Crystal record: Sc5FeSb3 (P63/mcm)

Sc5FeSb3 was built from Sc5NiSb3 (P63/mcm; itself made from Zr5NiSb3 by substitution) by replacing Ni by Fe.

Quantum ESPRESSO relaxed the cell in PBE, with SPMS 1.0 norm-conserving PBE pseudopotentials, cutoffs of 70 Ry for the orbitals and 280 Ry for the density, and Gaussian smearing of 0.1 eV. A copy was also relaxed with the machine-learned potential MACE-MPA-0.

Computing times, on virtual CPUs of a shared server
Method | k-points | One run
PBE (Quantum ESPRESSO) | 4×4×5 | 15 min on 16 CPUs
MACE-MPA-0 | n/a | under 1 s on 1 CPU
One run is the wall time to compute the 18-atom cell from scratch, at fixed geometry with those k-points, plus any analysis of its bands, orbitals and charges, which differs between methods.

The density of states is a broadened average over interpolated bands, and can be 20% or more from the value at the Fermi level itself. The spins were started parallel, and another order may lie lower.

The crystal is hexagonal (P63/mcm). Its primitive cell in POSCAR format:
Sc5FeSb3
1.0
8.6281 0 0
-4.314 7.4721 0
0 0 5.92
Sc Fe Sb
10 2 6
Direct
0.7481 0.7481 0.75
0.2519 0 0.75
0 0.2519 0.75
0.2519 0.2519 0.25
0.7481 0 0.25
0 0.7481 0.25
0.6667 0.3333 0
0.3333 0.6667 0
0.3333 0.6667 0.5
0.6667 0.3333 0.5
0 0 0
0 0 0.5
0.3888 0.3888 0.75
0.6112 0 0.75
0 0.6112 0.75
0.6112 0.6112 0.25
0.3888 0 0.25
0 0.3888 0.25

Property | PBE | MACE-MPA-0
Formation energy (eV/atom) | −0.673 | −0.672
Spin moment per atom (μB) | 0.13 | n/a
Volume per atom (Å³) | 21.20 | 21.47
Bulk modulus (GPa) | n/a | 65
Density of states within 0.4 eV of E_F (states/eV per atom) | 0.91 | n/a

It has no band gap in PBE, and the states at the Fermi level are mainly Sc d. In VASP, PBE converged to another spin state.

At 0 K, MACE-MPA-0 finds a vibration that is very soft or unstable.